Relaxed structures: Bi4S3Te3

In Bi4S3Te3, every S atom was replaced by O or Se. Each began in the structure of Bi4S3Te3, and the atoms and the lattice relaxed within its symmetry.

Bi4S3Te3 (R3m), relaxed in r2SCAN+D3(BJ) (VASP):
{"group": "R3m", "cell": {"a": 4.194, "c": 59.451}, "sites": [["Bi", "3a", 0, 0, 0.1987], ["Bi", "3a", 0, 0, 0.2998], ["Bi", "3a", 0, 0, 0.6927], ["Bi", "3a", 0, 0, 0.806], ["S", "3a", 0, 0, 0.5019], ["S", "3a", 0, 0, 0.6107], ["S", "3a", 0, 0, 0.9961], ["Te", "3a", 0, 0, 0.109], ["Te", "3a", 0, 0, 0.3897], ["Te", "3a", 0, 0, 0.8954]]}

Bi4S3Te3 (R3m), relaxed in rev-vdW-DF2 (VASP):
{"group": "R3m", "cell": {"a": 4.215, "c": 58.61}, "sites": [["Bi", "3a", 0, 0, 0.1944], ["Bi", "3a", 0, 0, 0.3068], ["Bi", "3a", 0, 0, 0.7006], ["Bi", "3a", 0, 0, 0.8008], ["S", "3a", 0, 0, 0.004], ["S", "3a", 0, 0, 0.3905], ["S", "3a", 0, 0, 0.4982], ["Te", "3a", 0, 0, 0.1033], ["Te", "3a", 0, 0, 0.609], ["Te", "3a", 0, 0, 0.8923]]}

Bi4S3Te3 (R3m), relaxed in LDA (SIESTA):
{"group": "R3m", "cell": {"a": 4.178, "c": 56.141}, "sites": [["Bi", "3a", 0, 0, 0.1946], ["Bi", "3a", 0, 0, 0.3066], ["Bi", "3a", 0, 0, 0.7015], ["Bi", "3a", 0, 0, 0.7997], ["S", "3a", 0, 0, 0.0045], ["S", "3a", 0, 0, 0.3929], ["S", "3a", 0, 0, 0.4978], ["Te", "3a", 0, 0, 0.1009], ["Te", "3a", 0, 0, 0.6076], ["Te", "3a", 0, 0, 0.8938]]}

Bi4O3Te3 (R3m), unstable to distortion according to a learned potential, relaxed in rev-vdW-DF2 (VASP):
{"group": "R3m", "cell": {"a": 3.969, "c": 53.473}, "sites": [["Bi", "3a", 0, 0, 0.1869], ["Bi", "3a", 0, 0, 0.3184], ["Bi", "3a", 0, 0, 0.7048], ["Bi", "3a", 0, 0, 0.8012], ["O", "3a", 0, 0, 0.0095], ["O", "3a", 0, 0, 0.382], ["O", "3a", 0, 0, 0.4936], ["Te", "3a", 0, 0, 0.0985], ["Te", "3a", 0, 0, 0.6155], ["Te", "3a", 0, 0, 0.8895]]}

Bi4Se3Te3 (R3m), relaxed in r2SCAN+D3(BJ) (VASP):
{"group": "R3m", "cell": {"a": 4.263, "c": 60.711}, "sites": [["Bi", "3a", 0, 0, 0.199], ["Bi", "3a", 0, 0, 0.3001], ["Bi", "3a", 0, 0, 0.6951], ["Bi", "3a", 0, 0, 0.8042], ["Se", "3a", 0, 0, 0.5013], ["Se", "3a", 0, 0, 0.6089], ["Se", "3a", 0, 0, 0.9974], ["Te", "3a", 0, 0, 0.1082], ["Te", "3a", 0, 0, 0.391], ["Te", "3a", 0, 0, 0.8948]]}

Bi4Se3Te3 (R3m), relaxed in LDA (SIESTA):
{"group": "R3m", "cell": {"a": 4.247, "c": 57.637}, "sites": [["Bi", "3a", 0, 0, 0.2004], ["Bi", "3a", 0, 0, 0.2989], ["Bi", "3a", 0, 0, 0.6962], ["Bi", "3a", 0, 0, 0.8031], ["Se", "3a", 0, 0, 0.5013], ["Se", "3a", 0, 0, 0.6056], ["Se", "3a", 0, 0, 0.9972], ["Te", "3a", 0, 0, 0.1052], ["Te", "3a", 0, 0, 0.394], ["Te", "3a", 0, 0, 0.898]]}

Bi4Se3Te3 (R3m), held on the lattice of Bi4S3Te3, relaxed in r2SCAN+D3(BJ) (VASP):
{"group": "R3m", "cell": {"a": 4.194, "c": 59.465}, "sites": [["Bi", "3a", 0, 0, 0.1996], ["Bi", "3a", 0, 0, 0.2996], ["Bi", "3a", 0, 0, 0.6957], ["Bi", "3a", 0, 0, 0.8036], ["Se", "3a", 0, 0, 0.5012], ["Se", "3a", 0, 0, 0.6074], ["Se", "3a", 0, 0, 0.9974], ["Te", "3a", 0, 0, 0.1067], ["Te", "3a", 0, 0, 0.3925], ["Te", "3a", 0, 0, 0.8962]]}

Bi4Se3Te3 (R3m), held on the lattice of Bi4S3Te3, relaxed in rev-vdW-DF2 (VASP):
{"group": "R3m", "cell": {"a": 4.215, "c": 58.609}, "sites": [["Bi", "3a", 0, 0, 0.1968], ["Bi", "3a", 0, 0, 0.3039], ["Bi", "3a", 0, 0, 0.7008], ["Bi", "3a", 0, 0, 0.7999], ["Se", "3a", 0, 0, 0.0026], ["Se", "3a", 0, 0, 0.3939], ["Se", "3a", 0, 0, 0.4988], ["Te", "3a", 0, 0, 0.1025], ["Te", "3a", 0, 0, 0.6063], ["Te", "3a", 0, 0, 0.8945]]}
